Crystal record: Mn2Co2Ta2O9 (P-3c1)

The starting structure is that of Mg2Mn2Ta2O9 (P-3c1), with Mg replaced by Co.

VASP relaxed the atoms and the lattice in PBE+U, with PBE PAW potentials (O, Mn_pv, Co, Ta_pv), a 520 eV cutoff, Gaussian smearing of 0.05 eV, U = 3.9 eV on Mn d, U = 3.32 eV on Co d and 5×5×2 k-points along the computed cell's own vectors. r2SCAN was run once at that geometry, with no U, from the same starting spins. The spins are collinear and spin–orbit coupling is left out, so no moment has an orbital part. An atom's moment is the part within a sphere round it, so the atoms' moments needn't add up to the cell's. In a test, such moments on V to Ni lay typically 0.2 to 0.4 μB from measured ordered moments. In a test, a search of spin orders like the one below ended with antiparallel spins for three in four known antiferromagnets, and with parallel ones for seven in eight ferromagnets.

Computing times, on virtual CPUs of a shared Intel Xeon server
Method | k-points | Work | Runs | Total CPU time
PBE+U (VASP) | 5×5×2 | 1 cell of 30 atoms, relaxed | 4 | 3.2 h
r2SCAN (VASP) | 5×5×2 | 1 cell of 30 atoms, fixed geometry | 1 | 78 min
A total includes any relaxation, mostly from another method's geometry, and further runs for band edges, spin states, other properties or references, whose cells and meshes can differ.

The PBE+U formation energy is against the pure elements, each relaxed by the same method but with no U on Mn or Co. It includes the fitted corrections of Wang et al. (2021) that the Materials Project uses: −0.687 eV for each O, −1.668 eV for each Mn and −1.638 eV for each Co. In a test on known compounds, such values lay typically 0.05 eV per atom from measured enthalpies, and over 0.18 in one case of ten. It doesn't show whether the crystal is stable against other compounds.

The crystal is trigonal (P-3c1). Its 30-atom cell in fractional coordinates:
a, b, c = 5.275, 5.275, 14.536 Å; α, β, γ = 90°, 90°, 120°
O 0.2868 0 0.75
O 0.7132 0 0.25
O 0 0.2868 0.75
O 0 0.7132 0.25
O 0.7132 0.7132 0.75
O 0.2868 0.2868 0.25
O 0.34 0.309 0.5874
O 0.66 0.691 0.4126
O 0.691 0.031 0.5874
O 0.309 0.34 0.9126
O 0.309 0.969 0.4126
O 0.691 0.66 0.0874
O 0.969 0.66 0.5874
O 0.031 0.691 0.9126
O 0.031 0.34 0.4126
O 0.969 0.309 0.0874
O 0.66 0.969 0.9126
O 0.34 0.031 0.0874
Mn 0.3333 0.6667 0.5178
Mn 0.6667 0.3333 0.4822
Mn 0.6667 0.3333 0.9822
Mn 0.3333 0.6667 0.0178
Co 0.3333 0.6667 0.8071
Co 0.6667 0.3333 0.1929
Co 0.6667 0.3333 0.6929
Co 0.3333 0.6667 0.3071
Ta 0 0 0.6449
Ta 0 0 0.3551
Ta 0 0 0.8551
Ta 0 0 0.1449

Spin moments in μB, in the same order of atoms:
PBE+U: 0.11 0.11 0.11 0.11 0.11 0.11 0.06 0.06 0.06 0.06 0.06 0.06 0.06 0.06 0.06 0.06 0.06 0.06 4.61 4.61 4.61 4.61 2.71 2.71 2.71 2.71 0.08 0.08 0.08 0.08
r2SCAN: 0.10 0.10 0.10 0.10 0.10 0.10 0.08 0.08 0.08 0.08 0.08 0.08 0.08 0.08 0.08 0.08 0.08 0.08 4.53 4.53 4.53 4.53 2.70 2.70 2.70 2.70 0.11 0.11 0.11 0.11

Net spin moment of the 30-atom cell: PBE+U gives 32.00 μB, r2SCAN gives 32.00 μB
Formation energy: PBE+U gives −2.371 eV/atom
Volume: PBE+U gives 11.68 Å³ per atom

In PBE+U the state given has parallel spins, and a gap at the computed k-points. Its spins started with sizes of 5 μB on Mn and 4 μB on Co. The crystal was first relaxed from a start with parallel spins, and two other patterns of signs were then tried at that geometry. The first state is the one given. The nearest other had antiparallel spins that cancel, and lay 34 meV per atom of Co or Mn above it. An order that wasn't tried may lie lower. The relaxation kept the symmetry of the atoms and their starting spins. Any distortions of under 0.02 Å were then averaged out.